Relaxed structures: Sc3Ga2Al3N8

In Sc3Ga2Al3N8, a fraction x of the Ga atoms was replaced by B. Every composition used one cell of 16 atoms with 2 of these sites, and the atoms and the lattice relaxed.

Sc3GaBAl3N8 (Pm), unstable to distortion according to a learned potential, relaxed in PBEsol (Quantum ESPRESSO):
{"group": "Pm", "cell": {"a": 5.635, "b": 3.252, "c": 9.938, "beta": 90.54}, "sites": [["Al", "1a", 0.6538, 0, 0.7505], ["Al", "1b", 0.8062, 0.5, 0.5025], ["Al", "1b", 0.8385, 0.5, 0.9985], ["B", "1a", 0.3756, 0, 0.4828], ["Ga", "1a", 0.6798, 0, 0.2483], ["N", "1a", 0.3404, 0, 0.8057], ["N", "1a", 0.3733, 0, 0.3351], ["N", "1a", 0.6249, 0, 0.5549], ["N", "1a", 0.6892, 0, 0.0535], ["N", "1b", 0.1468, 0.5, 0.0733], ["N", "1b", 0.1759, 0.5, 0.5242], ["N", "1b", 0.8116, 0.5, 0.317], ["N", "1b", 0.8147, 0.5, 0.8005], ["Sc", "1a", 0.3286, 0, 0.01], ["Sc", "1b", 0.1699, 0.5, 0.7328], ["Sc", "1b", 0.1708, 0.5, 0.2905]]}

Sc3B2Al3N8 (Pm), unstable to distortion according to a learned potential, relaxed in PBEsol (Quantum ESPRESSO):
{"group": "Pm", "cell": {"a": 5.581, "b": 3.135, "c": 9.706, "beta": 90.01}, "sites": [["Al", "1a", 0.6516, 0, 0.7512], ["Al", "1b", 0.804, 0.5, 0.4872], ["Al", "1b", 0.8296, 0.5, 0.0219], ["B", "1a", 0.3858, 0, 0.4728], ["B", "1a", 0.6663, 0, 0.2471], ["N", "1a", 0.3362, 0, 0.8039], ["N", "1a", 0.4129, 0, 0.3196], ["N", "1a", 0.6316, 0, 0.552], ["N", "1a", 0.6806, 0, 0.0895], ["N", "1b", 0.1471, 0.5, 0.0724], ["N", "1b", 0.1843, 0.5, 0.5148], ["N", "1b", 0.7963, 0.5, 0.2982], ["N", "1b", 0.8056, 0.5, 0.8166], ["Sc", "1a", 0.337, 0, 0.0131], ["Sc", "1b", 0.156, 0.5, 0.7332], ["Sc", "1b", 0.1753, 0.5, 0.2864]]}
